Relaxed structures: HfTaNbC3

In HfTaNbC3, one Hf atom in 6 was replaced by Sc, Ti or Zr. All runs used one cell of 36 atoms, in which the atoms and the lattice relaxed.

HfTaNbC3 (P-3m1), relaxed in PBE (VASP):
{"group": "P-3m1", "cell": {"a": 3.207, "c": 15.688}, "sites": [["C", "1a", 0, 0, 0], ["C", "1b", 0, 0, 0.5], ["C", "2d", "1/3", "2/3", 0.1622], ["C", "2d", "1/3", "2/3", 0.6734], ["Hf", "2d", "1/3", "2/3", 0.4138], ["Nb", "2c", 0, 0, 0.2445], ["Ta", "2d", "1/3", "2/3", 0.9171]]}

Sc substituting for Hf in HfTaNbC3 (P-3m1), 1 in 6, relaxed in PBE (VASP):
{"group": "P31m", "cell": {"a": 5.552, "c": 15.701}, "sites": [["C", "1a", 0, 0, 0.2569], ["C", "1a", 0, 0, 0.7458], ["C", "2b", "1/3", "2/3", 0.2569], ["C", "2b", "1/3", "2/3", 0.7457], ["C", "3c", 0, 0.3335, 0.4192], ["C", "3c", 0, 0.3363, 0.9185], ["C", "3c", 0, 0.6652, 0.0934], ["C", "3c", 0, 0.6667, 0.5816], ["Hf", "2b", "1/3", "2/3", 0.0052], ["Hf", "3c", 0, 0.6676, 0.834], ["Nb", "3c", 0, 0.3309, 0.1744], ["Nb", "3c", 0, 0.3336, 0.6639], ["Sc", "1a", 0, 0, 0.0054], ["Ta", "1a", 0, 0, 0.5024], ["Ta", "2b", "1/3", "2/3", 0.5021], ["Ta", "3c", 0, 0.6674, 0.3364]]}

Ti substituting for Hf in HfTaNbC3 (P-3m1), 1 in 6, relaxed in PBE (VASP):
{"group": "P31m", "cell": {"a": 5.537, "c": 15.642}, "sites": [["C", "1a", 0, 0, 0.2554], ["C", "1a", 0, 0, 0.7474], ["C", "2b", "1/3", "2/3", 0.2559], ["C", "2b", "1/3", "2/3", 0.747], ["C", "3c", 0, 0.3279, 0.9214], ["C", "3c", 0, 0.3335, 0.4188], ["C", "3c", 0, 0.6665, 0.582], ["C", "3c", 0, 0.6723, 0.0906], ["Hf", "2b", "1/3", "2/3", 0.0059], ["Hf", "3c", 0, 0.6668, 0.8349], ["Nb", "3c", 0, 0.3315, 0.1729], ["Nb", "3c", 0, 0.3334, 0.6647], ["Ta", "1a", 0, 0, 0.5023], ["Ta", "2b", "1/3", "2/3", 0.5021], ["Ta", "3c", 0, 0.6669, 0.3356], ["Ti", "1a", 0, 0, 0.0047]]}

Zr substituting for Hf in HfTaNbC3 (P-3m1), 1 in 6, relaxed in PBE (VASP):
{"group": "P31m", "cell": {"a": 5.559, "c": 15.701}, "sites": [["C", "1a", 0, 0, 0.2574], ["C", "1a", 0, 0, 0.7456], ["C", "2b", "1/3", "2/3", 0.2574], ["C", "2b", "1/3", "2/3", 0.7455], ["C", "3c", 0, 0.3333, 0.4194], ["C", "3c", 0, 0.335, 0.9186], ["C", "3c", 0, 0.6645, 0.0934], ["C", "3c", 0, 0.6667, 0.5814], ["Hf", "2b", "1/3", "2/3", 0.0054], ["Hf", "3c", 0, 0.6669, 0.8328], ["Nb", "3c", 0, 0.3334, 0.1751], ["Nb", "3c", 0, 0.3334, 0.6636], ["Ta", "1a", 0, 0, 0.5022], ["Ta", "2b", "1/3", "2/3", 0.5022], ["Ta", "3c", 0, 0.6666, 0.3366], ["Zr", "1a", 0, 0, 0.0057]]}
